Computed properties of La3Au2 (P4/mbm)

La3Au2 was modelled from La3Cu2 (I4/mmm) by replacing Cu by Au, then relaxing it anew from a structure of space group P4/mbm.

How was it computed?
r2SCAN: meta-GGA DFT (our DFT code), gave the structure
HSE06: hybrid DFT (our DFT code), relaxed for itself
PBEsol: plane-wave DFT (our DFT code), relaxed for itself

Computing times, on virtual CPUs of a shared AMD EPYC server
Method | k-points | One run
r2SCAN (our DFT code) | 4×4×8 | 86 s on 1 CPU
r2SCAN (VASP) | 4×4×8 | not given
PBEsol (our DFT code) | 4×4×8 | 45 s on 1 CPU
OFR2 (VASP) | 4×4×8 | not given
r2SCAN+SOC (our DFT code) | 4×4×8 | 2 min on 2 CPUs
HSE06 (our DFT code) | 4×4×8 | 60 s on 8 CPUs
HISS (our DFT code) | 4×4×8 | 86 s on 8 CPUs
One run is the wall time to compute the 10-atom cell from scratch, at fixed geometry with those k-points, plus any analysis of its bands, orbitals and charges, which differs between methods.

HSE06 tends to make a metal's bands too wide and its moments too large, so a GGA is often nearer to measurement. The density of states is a broadened average over interpolated bands, and can be 20% or more from the value at the Fermi level itself.

Where are the atoms?
data_La3Au2
_symmetry_space_group_name_H-M 'P4/mbm'
_symmetry_Int_Tables_number 127
_cell_length_a 8.518
_cell_length_b 8.518
_cell_length_c 4.034
_cell_angle_alpha 90
_cell_angle_beta 90
_cell_angle_gamma 90
loop_
_atom_site_label
_atom_site_fract_x
_atom_site_fract_y
_atom_site_fract_z
Au1 0.1285 0.3715 0
La1 0 0 0
La2 0.3368 0.1632 0.5

What is known of its stability?
At 0 K, PBEsol finds it unstable against strain, though HSE06 finds no imaginary vibration at the zone centre.

What does the calculation predict?
Method | Formation energy (eV/atom) | Volume per atom (Å³) | Density of states at E_F (states/eV per atom) | Highest phonon at Γ (cm⁻¹)
r2SCAN | −0.708 | 29.26 | 1.07 | n/a
HSE06 | −0.654 | 29.58 | 0.88 | 109
PBEsol | −0.617 | 27.85 | 1.10 | 111

It has no band gap in r2SCAN. It has none in HSE06 or HISS either.

What has been measured?
The measured lattice constant a is 8.431 Å at 295 K (Ovchinnikov et al., 2021), while r2SCAN gives 8.518 Å. The measured lattice constant c is 4.0618 Å at 295 K (Ovchinnikov et al., 2021), while r2SCAN gives 4.034 Å.